Relaxed structures: HfZrTiPdNi3As4

In HfZrTiPdNi3As4, one As atom in 12 (5-fold site) was replaced by Si or P. All runs used one cell of 33 atoms, in which the atoms and the lattice relaxed.

Si substituting for As (5-fold site) in HfZrTiPdNi3As4 (P1), 1 in 12, relaxed in r2SCAN:
33
Lattice="6.3731 -3.7761 0.0059 0.0227 -3.7804 -7.296 6.381 7.5652 0.006" pbc="T T T"
Hf 6.383 -3.779 -7.279
Hf 6.388 0 -7.284
Hf 12.769 0.018 -7.273
As 7.839 -1.897 -5.751
As 7.839 1.9 -5.754
Si 1.406 -1.89 -5.742
Ni 5.382 -5.664 -5.489
Ni 5.373 -1.876 -5.479
Ni 5.372 1.889 -5.481
Ni 6.964 -3.798 -4.656
Ni 6.968 3.803 -4.655
Ni 6.951 0.006 -4.64
As 4.527 -3.771 -4.306
As 4.519 0.004 -4.288
As 10.91 0.008 -4.299
Ti 2.835 -1.889 -3.684
Ti 9.223 -1.884 -3.677
Ti 9.229 1.889 -3.681
Zr 5.961 -1.878 -2.779
Zr 5.949 1.881 -2.777
Zr 12.343 1.904 -2.794
As 1.522 0.015 -2.44
As 7.905 -0.001 -2.427
As 7.891 3.779 -2.439
Ni 10.36 0.003 -1.855
Ni 10.366 3.777 -1.864
Ni 3.974 0.016 -1.848
Pd 8.418 5.671 -0.851
Pd 2.009 1.89 -0.765
Pd 8.426 1.9 -0.845
As 4.488 -1.888 -0.449
As 4.476 1.899 -0.422
As 10.882 1.897 -0.437

Si substituting for As (5-fold site) in HfZrTiPdNi3As4 (P1), 1 in 12, relaxed in PBEsol:
33
Lattice="6.3031 -3.7517 0.0206 0.0062 -3.755 -7.2636 6.3084 7.5123 0.0211" pbc="T T T"
Hf 6.294 -3.751 -7.24
Hf 12.607 0.008 -7.22
Si 1.409 -1.876 -5.737
As 7.767 -1.883 -5.723
As 7.767 1.885 -5.726
Ni 5.311 -5.627 -5.448
Ni 5.302 -1.867 -5.437
Ni 5.302 1.875 -5.439
Ni 6.898 -3.773 -4.616
Ni 6.884 0.004 -4.6
Ni 6.902 3.776 -4.616
As 4.466 -3.748 -4.275
As 4.457 0.003 -4.257
As 10.779 0.006 -4.251
Ti 2.797 -1.877 -3.653
Ti 9.107 -1.87 -3.638
Ti 9.112 1.875 -3.641
Zr 5.878 -1.867 -2.744
Zr 5.868 1.869 -2.74
Zr 12.189 1.888 -2.738
As 1.49 0.012 -2.427
As 7.802 -0.002 -2.397
As 7.79 3.753 -2.41
Ni 3.905 0.013 -1.821
Ni 10.219 0.001 -1.809
Ni 10.224 3.75 -1.818
Pd 1.993 1.875 -0.795
Pd 8.332 1.885 -0.843
Pd 8.326 5.63 -0.848
As 4.428 -1.876 -0.418
As 4.412 1.884 -0.392
As 10.745 1.881 -0.392
Hf 6.291 3.752 0.02

Si substituting for As (5-fold site) in HfZrTiPdNi3As4 (P1), 1 in 12, relaxed in r2SCAN+rVV10:
33
Lattice="6.3464 -3.7629 0.0099 0.0182 -3.7671 -7.2756 6.3538 7.5383 0.0099" pbc="T T T"
Hf 6.352 -3.765 -7.256
Hf 6.357 -0.001 -7.261
Hf 12.711 0.016 -7.247
Si 1.409 -1.884 -5.73
As 7.812 -1.89 -5.733
As 7.812 1.893 -5.737
Ni 5.357 -5.644 -5.469
Ni 5.347 -1.87 -5.459
Ni 5.346 1.882 -5.461
Ni 6.936 -3.784 -4.638
Ni 6.923 0.006 -4.622
Ni 6.941 3.789 -4.637
As 4.502 -3.758 -4.297
As 4.494 0.004 -4.28
As 10.859 0.008 -4.286
Ti 2.822 -1.882 -3.671
Ti 9.182 -1.877 -3.661
Ti 9.188 1.882 -3.665
Zr 5.93 -1.872 -2.765
Zr 5.919 1.875 -2.763
Zr 12.285 1.896 -2.774
As 1.512 0.014 -2.433
As 7.868 -0.001 -2.416
As 7.855 3.765 -2.428
Ni 3.951 0.015 -1.837
Ni 10.31 0.003 -1.839
Ni 10.315 3.763 -1.848
Pd 2.004 1.884 -0.771
Pd 8.391 1.893 -0.84
Pd 8.383 5.65 -0.846
As 4.465 -1.882 -0.436
As 4.452 1.892 -0.41
As 10.831 1.89 -0.42

P substituting for As (5-fold site) in HfZrTiPdNi3As4 (P1), 1 in 12, relaxed in r2SCAN:
33
Lattice="6.3876 -3.773 -0.0146 0.05 -3.7711 -7.2728 6.3865 7.5442 -0.0167" pbc="T T T"
Hf 6.446 -7.528 -7.28
Hf 6.444 -3.784 -7.279
Hf 6.436 0 -7.287
As 7.877 -1.89 -5.752
As 7.876 1.891 -5.761
P 1.374 -1.884 -5.717
Ni 5.417 -5.657 -5.495
Ni 5.406 -1.893 -5.486
Ni 5.405 1.892 -5.483
Ni 6.995 -3.812 -4.658
Ni 6.992 3.811 -4.662
Ni 6.968 0.001 -4.64
As 4.532 -3.768 -4.306
As 4.532 -0.002 -4.306
As 10.93 0.002 -4.31
Ti 2.814 -1.879 -3.761
Ti 9.253 -1.883 -3.681
Ti 9.256 1.883 -3.695
Zr 5.974 -1.887 -2.803
Zr 5.975 1.884 -2.803
Zr 12.358 1.895 -2.816
As 7.916 3.774 -2.452
As 1.537 0.013 -2.427
As 7.922 -0.017 -2.431
Ni 3.985 0.001 -1.865
Ni 10.379 -0.007 -1.866
Ni 10.373 3.77 -1.889
Pd 8.455 1.883 -0.869
Pd 8.451 5.658 -0.881
Pd 2.038 1.88 -0.736
As 4.515 -1.888 -0.46
As 4.517 1.879 -0.451
As 10.912 1.89 -0.468

P substituting for As (5-fold site) in HfZrTiPdNi3As4 (P1), 1 in 12, relaxed in PBEsol:
33
Lattice="6.3187 -3.7479 0.0008 0.0319 -3.7461 -7.2381 6.3174 7.4936 -0.0009" pbc="T T T"
Hf 6.353 -3.758 -7.236
P 1.367 -1.872 -5.708
As 7.805 -1.877 -5.722
As 7.803 1.877 -5.731
Ni 5.344 -5.62 -5.447
Ni 5.338 -1.879 -5.44
Ni 5.335 1.879 -5.438
Ni 6.929 -3.785 -4.618
Ni 6.905 0.001 -4.599
Ni 6.926 3.784 -4.623
As 4.474 -3.744 -4.273
As 4.475 -0.002 -4.272
As 10.802 0 -4.26
Ti 2.773 -1.867 -3.735
Ti 9.143 1.869 -3.656
Ti 9.141 -1.872 -3.64
Zr 5.895 -1.876 -2.763
Zr 5.897 1.871 -2.763
Zr 12.211 1.881 -2.761
As 1.507 0.012 -2.413
As 7.824 -0.017 -2.401
As 7.819 3.749 -2.424
Ni 3.92 0.001 -1.835
Ni 10.243 -0.008 -1.82
Ni 10.239 3.746 -1.844
Pd 8.363 1.872 -0.864
Pd 8.36 5.62 -0.878
Pd 2.021 1.868 -0.758
As 4.451 -1.876 -0.429
As 4.453 1.866 -0.42
As 10.777 1.878 -0.422
Hf 6.322 -3.734 0
Hf 6.314 3.746 -0.007

P substituting for As (5-fold site) in HfZrTiPdNi3As4 (P1), 1 in 12, relaxed in r2SCAN+rVV10:
33
Lattice="6.3613 -3.7597 -0.0105 0.0451 -3.7578 -7.2521 6.3602 7.5174 -0.0124" pbc="T T T"
Hf 6.414 -7.503 -7.257
Hf 6.413 -3.77 -7.255
P 1.374 -1.878 -5.705
As 7.85 -1.883 -5.734
As 7.849 1.884 -5.743
Ni 5.391 -5.637 -5.473
Ni 5.381 -1.886 -5.465
Ni 5.38 1.885 -5.463
Ni 6.967 -3.798 -4.64
Ni 6.941 0.001 -4.622
Ni 6.964 3.797 -4.645
As 4.508 -3.755 -4.297
As 4.509 -0.002 -4.297
As 10.88 0.001 -4.297
Ti 2.801 -1.873 -3.748
Ti 9.213 -1.877 -3.665
Ti 9.216 1.876 -3.679
Zr 5.944 -1.881 -2.787
Zr 5.946 1.878 -2.788
Zr 12.303 1.888 -2.797
As 1.527 0.013 -2.42
As 7.887 -0.017 -2.42
As 7.88 3.761 -2.442
Ni 3.963 0.001 -1.854
Ni 10.33 -0.007 -1.85
Ni 10.324 3.757 -1.874
Pd 8.421 1.877 -0.863
Pd 8.417 5.638 -0.876
Pd 2.032 1.874 -0.739
As 10.861 1.884 -0.452
As 4.491 -1.881 -0.447
As 4.493 1.872 -0.439
Hf 6.361 3.758 -0.012
